Relaxed structures: Ta3Nb2C5

Biaxial strain was applied to Ta3Nb2C5 in the (001) plane. Positive strain is tensile. Indices refer to the conventional cell of the ordered crystal (C2/m). On the cubic axes of the simpler crystal in which Nb and Ta aren't told apart, (001) is of the type {311}. The atoms and the rest of the lattice relaxed, so that the only stress is the imposed one.

Ta3Nb2C5 (C2/m), -1% biaxial strain in the (001) plane, relaxed in PBEsol (VASP):
{"group": "C2/m", "cell": {"a": 10.33, "b": 3.11, "c": 7.733, "beta": 119.37}, "sites": [["C", "2a", 0, 0, 0], ["C", "4i", 0.0981, 0.5, 0.3993], ["C", "4i", 0.1994, 0, 0.8013], ["Nb", "4i", 0.201, 0, 0.3025], ["Ta", "2c", 0, 0, 0.5], ["Ta", "4i", 0.099, 0.5, 0.9004]]}

Ta3Nb2C5 (C2/m), +1% biaxial strain in the (001) plane, relaxed in PBEsol (VASP):
{"group": "C2/m", "cell": {"a": 10.539, "b": 3.173, "c": 7.675, "beta": 119.71}, "sites": [["C", "2a", 0, 0, 0], ["C", "4i", 0.0977, 0.5, 0.3994], ["C", "4i", 0.1992, 0, 0.8015], ["Nb", "4i", 0.2011, 0, 0.3032], ["Ta", "2c", 0, 0, 0.5], ["Ta", "4i", 0.0989, 0.5, 0.9008]]}

Ta3Nb2C5 (C2/m), +2% biaxial strain in the (001) plane, relaxed in PBEsol (VASP):
{"group": "C2/m", "cell": {"a": 10.643, "b": 3.204, "c": 7.651, "beta": 119.91}, "sites": [["C", "2a", 0, 0, 0], ["C", "4i", 0.0974, 0.5, 0.3995], ["C", "4i", 0.1991, 0, 0.8016], ["Nb", "4i", 0.2011, 0, 0.3035], ["Ta", "2c", 0, 0, 0.5], ["Ta", "4i", 0.0988, 0.5, 0.9011]]}

Ta3Nb2C5 (C2/m), +2% biaxial strain in the (001) plane, other dimensions held, relaxed in PBEsol (VASP):
{"group": "C2/m", "cell": {"a": 10.643, "b": 3.204, "c": 7.739, "beta": 120.02}, "sites": [["C", "2a", 0, 0, 0], ["C", "4i", 0.0974, 0.5, 0.3995], ["C", "4i", 0.1991, 0, 0.8017], ["Nb", "4i", 0.2011, 0, 0.3036], ["Ta", "2c", 0, 0, 0.5], ["Ta", "4i", 0.0986, 0.5, 0.901]]}
